Relaxed structures: Sr2RuRhO6

In Sr2RuRhO6, one Sr atom in 6 was replaced by Na or Sc. All runs used one cell of 30 atoms, in which the atoms and the lattice relaxed.

Sr2RuRhO6 (R-3), spin-polarized, relaxed in PBEsol:
{"group": "R-3", "cell": {"a": 5.592, "c": 13.205}, "sites": [["O", "18f", 0.0059, 0.4383, 0.2495], ["Rh", "3a", 0, 0, 0], ["Ru", "3b", 0, 0, 0.5], ["Sr", "6c", 0, 0, 0.2493]]}

Sr2RuRhO6 (R-3), spin-polarized, relaxed in HSE06:
{"group": "R-3", "cell": {"a": 5.584, "c": 13.323}, "sites": [["O", "18f", 0.0093, 0.4469, 0.2489], ["Rh", "3a", 0, 0, 0], ["Ru", "3b", 0, 0, 0.5], ["Sr", "6c", 0, 0, 0.2495]]}

Sr2RuRhO6 (R-3), spin-polarized, relaxed in HISS:
{"group": "R-3", "cell": {"a": 5.556, "c": 13.309}, "sites": [["O", "18f", 0.0101, 0.4519, 0.2487], ["Rh", "3a", 0, 0, 0], ["Ru", "3b", 0, 0, 0.5], ["Sr", "6c", 0, 0, 0.2496]]}

Na substituting for Sr in Sr2RuRhO6 (R-3), 1 in 6, spin-polarized, relaxed in PBEsol:
30
Lattice="2.775 4.8064 0 2.775 -4.8064 0 0 0 -13.1953" pbc="T T T"
Rh 0 0 -13.138
O 3.136 -3.13 -12.134
O 1.271 -1.151 -12.134
O 3.918 -0.525 -12.134
Sr 2.775 1.602 -12.038
Ru 2.775 -1.602 -10.964
O 1.641 -2.765 -9.906
O 4.349 -2.003 -9.906
Na 0 0 -9.878
O 2.335 -0.039 -9.906
Rh 2.775 1.602 -8.844
Sr 2.775 -1.602 -7.729
O 3.979 0.5 -7.663
O 1.219 1.111 -7.663
O 3.128 3.196 -7.663
Ru 0 0 -6.648
O 2.433 -3.238 -5.506
O 4.363 -1.08 -5.506
O 1.529 -0.488 -5.506
Sr 2.775 1.602 -5.518
Rh 2.775 -1.602 -4.408
Sr 0 0 -3.301
O 3.114 0.025 -3.287
O 1.24 2.097 -3.287
O 3.971 2.684 -3.287
Ru 2.775 1.602 -2.182
Sr 2.775 -1.602 -1.088
O 1.571 0.517 -1.102
O 4.317 1.101 -1.102
O 2.438 3.188 -1.102

Na substituting for Sr in Sr2RuRhO6 (R-3), 1 in 6, spin-polarized, relaxed in HSE06 (doubtful):
30
Lattice="2.7718 4.8008 0 2.7718 -4.8008 0 0 0 -13.3044" pbc="T T T"
Rh 0 0 -13.253
O 3.094 -3.126 -12.195
O 1.29 -1.117 -12.195
O 3.932 -0.559 -12.195
Sr 2.772 1.6 -12.152
Ru 2.772 -1.6 -11.076
O 1.597 -2.741 -9.984
O 4.347 -2.047 -9.984
Na 0 0 -10.02
O 2.371 -0.013 -9.984
Rh 2.772 1.6 -8.902
Sr 2.772 -1.6 -7.804
O 3.991 0.53 -7.731
O 1.235 1.08 -7.731
O 3.089 3.191 -7.731
Ru 0 0 -6.68
O 2.467 -3.248 -5.578
O 4.351 -1.04 -5.578
O 1.497 -0.512 -5.578
Sr 2.772 1.6 -5.533
Rh 2.772 -1.6 -4.448
Sr 0 0 -3.308
O 3.079 0.039 -3.311
O 1.266 2.114 -3.311
O 3.97 2.647 -3.311
Ru 2.772 1.6 -2.199
Sr 2.772 -1.6 -1.098
O 1.566 0.553 -1.116
O 4.281 1.08 -1.116
O 2.467 3.168 -1.116

Sc substituting for Sr in Sr2RuRhO6 (R-3), 1 in 6, spin-polarized, relaxed in PBEsol:
30
Lattice="2.7799 4.8149 0 2.7799 -4.8149 0 0 0 -13.1967" pbc="T T T"
Rh 0 0 -13.121
O 3.197 -3.145 -12.104
O 1.237 -1.196 -12.104
O 3.905 -0.473 -12.104
Sr 2.78 1.605 -12.036
Ru 2.78 -1.605 -11.006
O 1.762 -2.958 -9.908
O 4.46 -1.81 -9.908
O 2.117 -0.047 -9.908
Sc 0 0 -9.462
Rh 2.78 1.605 -8.855
O 4.09 0.392 -7.883
O 1.074 1.077 -7.883
O 3.175 3.346 -7.883
Sr 2.78 -1.605 -7.699
Ru 0 0 -6.577
O 2.397 -3.215 -5.556
O 4.366 -1.131 -5.556
O 1.577 -0.469 -5.556
Sr 2.78 1.605 -5.414
Rh 2.78 -1.605 -4.4
O 3.146 0.037 -3.297
O 1.239 2.072 -3.297
O 3.955 2.706 -3.297
Sr 0 0 -3.215
Ru 2.78 1.605 -2.158
Sr 2.78 -1.605 -1.094
O 1.578 0.493 -1.089
O 4.344 1.12 -1.089
O 2.418 3.202 -1.089
